Relaxed structures: Hf2Ta3VC6

One point defect at a time was put into Hf2Ta3VC6: C vacancy (next to 3 Hf and 3 Ta); B interstitial. The perfect cell has 36 atoms. Its lattice was held, and the atoms relaxed.

A neutral C vacancy (next to 3 Hf and 3 Ta) in Hf2Ta3VC6 (C2/m), 36-atom cell, relaxed in r2SCAN:
35
Lattice="-5.2569 -4.748 0.0156 -5.2569 4.748 0.0156 3.8473 0 -8.1113" pbc="T T T"
Ta -1.429 0 -8.025
C -0.01 -1.595 -7.409
C -0.01 1.595 -7.409
Hf -3.767 -1.621 -6.67
Hf 1.472 0 -6.697
Hf -3.767 1.621 -6.67
C -2.338 -3.15 -6.032
C -2.33 0 -6.021
C -2.338 3.15 -6.032
Ta -0.93 -1.608 -5.357
Ta -0.93 1.608 -5.357
Ta -6.238 0 -5.242
C -4.751 -1.573 -4.67
C 0.503 0 -4.675
C -4.751 1.573 -4.67
V -3.34 0 -4.13
V -3.38 -3.05 -4.029
V -3.38 3.05 -4.029
C -1.921 -1.576 -3.418
C -7.175 0 -3.402
C -1.921 1.576 -3.418
Ta -5.679 -1.596 -2.711
Ta -0.472 0 -2.745
Ta -5.679 1.596 -2.711
C -4.331 -3.165 -2.057
C -4.331 3.165 -2.057
C -4.344 0 -2.046
Hf -2.875 -1.579 -1.385
Hf -8.079 0 -1.447
Hf -2.875 1.579 -1.385
C -6.642 -1.596 -0.666
C -1.371 0 -0.674
C -6.642 1.596 -0.666
Ta -5.3 -3.097 -0.037
Ta -5.3 3.097 -0.037

A neutral C vacancy (next to 3 Hf and 3 Ta) in Hf2Ta3VC6 (C2/m), 36-atom cell, relaxed in PBEsol:
35
Lattice="-5.224 -4.7193 0.0148 -5.224 4.7193 0.0148 3.8221 0 -8.0577" pbc="T T T"
Ta -1.418 0 -7.99
C -0.008 -1.586 -7.361
C -0.008 1.586 -7.361
Hf 1.468 0 -6.663
Hf -3.739 -1.606 -6.63
Hf -3.739 1.606 -6.63
C -2.324 -3.131 -5.985
C -2.313 0 -5.973
C -2.324 3.131 -5.985
Ta -0.911 -1.594 -5.327
Ta -0.911 1.594 -5.327
Ta -6.191 0 -5.219
C -4.71 -1.562 -4.637
C 0.516 0 -4.642
C -4.71 1.562 -4.637
V -3.327 0 -4.085
V -3.356 -3.05 -4.008
V -3.356 3.05 -4.008
C -1.922 -1.565 -3.4
C -7.146 0 -3.385
C -1.922 1.565 -3.4
Ta -5.662 -1.588 -2.694
Ta -0.475 0 -2.716
Ta -5.662 1.588 -2.694
C -4.305 -3.147 -2.051
C -4.305 3.147 -2.051
C -4.316 0 -2.043
Hf -2.862 -1.572 -1.372
Hf -8.038 0 -1.431
Hf -2.862 1.572 -1.372
C -6.604 -1.585 -0.661
C -1.368 0 -0.673
C -6.604 1.585 -0.661
Ta -5.264 -3.085 -0.03
Ta -5.264 3.085 -0.03

A neutral B interstitial in Hf2Ta3VC6 (C2/m), 36-atom cell, relaxed in r2SCAN:
37
Lattice="-5.2569 -4.748 0.0156 -5.2569 4.748 0.0156 3.8473 0 -8.1113" pbc="T T T"
Ta -1.395 -3.204 -8.076
Ta -1.395 -0.047 -8.076
Ta -1.431 3.123 -7.964
C -0.035 -1.625 -7.371
C -5.294 -0.059 -7.327
C -0.037 1.556 -7.342
Hf 1.435 -0.011 -6.695
Hf -3.822 1.508 -6.679
Hf -3.796 -1.625 -6.627
C -2.338 -3.219 -5.973
C -2.338 -0.032 -5.973
C -2.381 3.123 -6.022
Ta -1.039 -1.625 -5.329
Ta -6.197 -0.031 -5.282
Ta -0.94 1.528 -5.297
C 0.449 0.006 -4.689
C -4.808 1.491 -4.673
C -4.732 -1.625 -4.61
V -3.693 3.123 -4.424
V -3.37 -3.111 -3.933
V -3.37 -0.14 -3.933
C -1.917 -1.625 -3.352
C -1.976 1.703 -3.35
C -7.233 -0.206 -3.334
B -2.577 3.123 -2.852
Ta -0.449 -0.06 -2.704
Ta -5.706 1.557 -2.689
Ta -5.573 -1.625 -2.615
C -4.165 3.123 -2.217
C -4.302 -3.228 -1.986
C -4.302 -0.023 -1.986
Hf -2.828 -1.625 -1.331
Hf -8.103 0.01 -1.225
Hf -2.846 1.488 -1.241
C -1.361 -0.057 -0.644
C -6.618 1.554 -0.628
C -6.617 -1.625 -0.548

A neutral B interstitial in Hf2Ta3VC6 (C2/m), 36-atom cell, relaxed in PBEsol:
37
Lattice="-5.224 -4.7193 0.0148 -5.224 4.7193 0.0148 3.8221 0 -8.0577" pbc="T T T"
Ta -1.391 -3.189 -8.012
Ta -1.391 -0.043 -8.012
Ta -1.415 3.104 -7.931
C -0.033 -1.616 -7.323
C -5.259 -0.056 -7.276
C -0.035 1.544 -7.291
Hf 1.431 -0.015 -6.656
Hf -3.772 -1.616 -6.59
Hf -3.793 1.503 -6.641
C -2.362 3.104 -5.978
C -2.325 -3.201 -5.927
C -2.325 -0.03 -5.927
Ta -1.015 -1.616 -5.297
Ta -6.155 -0.038 -5.254
Ta -0.931 1.526 -5.269
C 0.459 0.005 -4.654
C -4.692 -1.616 -4.579
C -4.765 1.483 -4.639
V -3.654 3.104 -4.392
V -3.34 -3.106 -3.923
V -3.34 -0.125 -3.923
C -1.918 -1.616 -3.336
C -7.205 -0.204 -3.318
C -1.981 1.692 -3.333
B -2.567 3.104 -2.805
Ta -0.459 -0.055 -2.684
Ta -5.683 1.543 -2.669
Ta -5.547 -1.616 -2.599
C -4.146 3.104 -2.195
C -4.276 -3.209 -1.982
C -4.276 -0.022 -1.982
Hf -2.82 -1.616 -1.32
Hf -8.059 0.015 -1.21
Hf -2.835 1.473 -1.225
C -6.579 -1.616 -0.553
C -1.355 -0.059 -0.642
C -6.579 1.547 -0.627
